Relaxed structures: SrYCr2O8

One point defect at a time was put into SrYCr2O8: O vacancy (site 1 of 2); O vacancy (site 2 of 2); Cr vacancy (site 1 of 2). The perfect cell has 36 atoms. Its lattice was held, and the atoms relaxed.

SrYCr2O8 (I-4m2), spin-polarized, relaxed in PBEsol:
{"group": "I-4m2", "cell": {"a": 7.282, "c": 6.265}, "sites": [["Cr", "2b", 0, 0, 0.5], ["Cr", "2c", 0, 0.5, 0.25], ["O", "8i", 0, 0.1856, 0.6569], ["O", "8i", 0, 0.3271, 0.0767], ["Sr", "2a", 0, 0, 0], ["Y", "2d", 0, 0.5, 0.75]]}

A neutral O vacancy (site 1 of 2) in SrYCr2O8 (I-4m2), 36-atom cell, spin-polarized, relaxed in PBEsol:
35
Lattice="-7.2821 0 0 0 7.2821 0 -3.641 -3.641 -9.3982" pbc="T T T"
O -3.64 -1.26 -8.874
O -3.642 1.271 -8.917
O -7.283 -1.355 -8.225
Cr -3.641 0.026 -7.832
Y -7.282 3.842 -7.82
O -9.574 3.68 -7.256
O -4.99 3.681 -7.256
O -9.658 0.064 -6.75
O -4.906 0.062 -6.751
Cr -3.641 3.687 -6.274
Sr -7.282 -0.014 -6.228
O -7.281 2.395 -5.96
O -7.283 4.914 -5.703
O -3.641 2.333 -5.285
O -3.64 5.047 -5.302
Y -3.641 0.058 -4.692
Cr -7.282 3.562 -4.743
O -8.639 0.026 -4.112
O -5.925 0.025 -4.112
O -8.548 3.528 -3.678
O -6.016 3.53 -3.678
Sr -3.641 3.691 -3.176
Cr -7.282 -0.008 -3.13
O -3.64 6.056 -2.688
O -3.642 1.3 -2.565
O -7.282 5.907 -2.175
O -7.281 1.327 -2.127
Y -7.282 3.616 -1.594
Cr -3.641 -0.018 -1.544
O -5.084 3.658 -1.024
O -2.198 3.657 -1.024
O -4.889 -0.07 -0.425
O -2.392 -0.067 -0.426
Cr -3.641 3.318 -0.216
Sr -7.282 -0.002 -0.004

A neutral O vacancy (site 2 of 2) in SrYCr2O8 (I-4m2), 36-atom cell, spin-polarized, relaxed in PBEsol:
35
Lattice="-7.2821 0 0 0 7.2821 0 -3.641 -3.641 -9.3982" pbc="T T T"
Sr -3.641 -3.597 -9.37
O -3.641 -1.221 -9.017
O -3.641 1.301 -8.98
O -7.282 -1.333 -8.435
O -7.282 1.348 -8.398
Cr -3.641 0.027 -7.922
Y -7.282 3.649 -7.782
O -9.578 3.772 -7.171
O -4.986 3.772 -7.171
O -9.659 0.008 -6.828
O -4.905 0.008 -6.828
Sr -7.282 -0.009 -6.283
Cr -3.641 3.734 -6.199
O -7.282 2.374 -5.76
O -7.282 4.907 -5.761
O -3.641 2.296 -5.329
O -3.641 5.011 -5.081
Y -3.641 0.032 -4.895
Cr -7.282 3.643 -4.683
O -8.629 -0.062 -4.151
O -5.936 -0.062 -4.151
O -8.55 3.656 -3.595
O -6.014 3.656 -3.595
Cr -7.282 -0.021 -3.164
Sr -3.641 3.367 -3.111
O -3.641 0.924 -2.875
O -7.282 1.346 -2.207
O -7.282 5.941 -2.15
Y -7.282 3.667 -1.601
Cr -3.641 0.092 -1.384
O -4.982 3.664 -1.013
O -2.3 3.664 -1.013
O -4.926 -0.031 -0.306
O -2.356 -0.031 -0.306
Cr -3.641 3.665 -0.002

A neutral Cr vacancy (site 1 of 2) in SrYCr2O8 (I-4m2), 36-atom cell, spin-polarized, relaxed in PBEsol:
35
Lattice="-7.2821 0 0 0 7.2821 0 -3.641 -3.641 -9.3982" pbc="T T T"
Cr -7.281 0 -9.252
O -3.643 -1.204 -8.916
O -3.606 1.372 -8.876
O -7.246 -1.412 -8.4
O -7.406 1.275 -8.212
Cr -3.687 0.058 -7.87
Y -7.212 3.581 -7.822
O -4.858 3.575 -7.392
O -9.451 3.667 -7.182
O -4.998 0.045 -6.866
O -9.711 -0.048 -6.825
Cr -3.583 3.575 -6.35
O -6.802 4.892 -5.889
Sr -7.431 -0.013 -5.739
O -7.239 2.427 -5.75
O -3.621 2.231 -5.39
O -3.671 4.86 -5.315
Y -3.808 -0.167 -4.688
Cr -7.052 3.726 -4.746
O -1.841 0.178 -4.075
O -5.834 -0.253 -3.938
O -8.384 4.067 -3.886
O -5.846 3.511 -3.651
Sr -3.313 3.369 -3.085
O -3.943 1.108 -2.465
O -3.694 5.809 -2.532
O -6.955 5.889 -2.443
O -0.825 2.086 -2.115
Y -7.127 3.898 -1.608
Cr -3.776 -0.2 -1.514
O -4.903 3.599 -0.923
Sr -7.388 0.247 -0.763
O -2.293 3.833 -0.761
O -2.478 -0.137 -0.477
O -4.979 7.019 -0.385
